Crystal record: BaAuFeAs2 (F222)

BaAuFeAs2 was derived from BaAgFeAs2 (I-4m2; itself made from BaFe2As2 by substitution) by replacing Ag by Au.

The geometry is from PBE (VASP, 500 eV cutoff) under symmetry constraints. Values from the machine-learned potential PET-OMat-S follow a separate relaxation.

Computing times, on virtual CPUs of a shared server
Method | k-points | One run
PBE (VASP) | 6×6×6 | 2.6 min on 12 CPUs
PET-OMat-S | n/a | under 1 s on 1 CPU
One run is the wall time to compute the 10-atom cell from scratch, at fixed geometry with those k-points, plus any analysis of its bands, orbitals and charges, which differs between methods.

To within 0.02 Å, the relaxed crystal has the higher symmetry I-4m2. In a test of crystals so near a higher symmetry, about one in twenty had stopped over 1 meV per atom short of its minimum. The density of states is a broadened average over interpolated bands, and can be 20% or more from the value at the Fermi level itself. Bulk BaAuFeAs2 was computed with one antiparallel order, which can lower its symmetry. At its relaxed geometry under PBE, the parallel order ends about 250 meV per magnetic atom higher, and no other order was tried.

The crystal is orthorhombic (F222). Its 10-atom cell in POSCAR format:
BaAuFeAs2
1.0
4.2485 4.2485 0
-4.2443 4.2443 0
-2.1221 2.1221 6.4028
Fe As Au Ba
2 4 2 2
Direct
0.25 0 0.5
0.75 0.5 0.5
0.5 0.1375 0.7249
0.5 0.8625 0.2751
0 0.6375 0.7249
0 0.3625 0.2751
0.75 0 0.5
0.25 0.5 0.5
0 0 0
0.5 0.5 0

At 0 K, PET-OMat-S finds a vibration that is very soft or unstable.

Formation energy (eV/atom): PBE gives −0.481, PET-OMat-S gives −0.418
Volume per atom (Å³): PBE gives 23.09, PET-OMat-S gives 23.16
Density of states within 0.4 eV of E_F (states/eV per atom): PBE gives 0.47

It has no band gap in PBE, and the states at the Fermi level are mainly Fe d.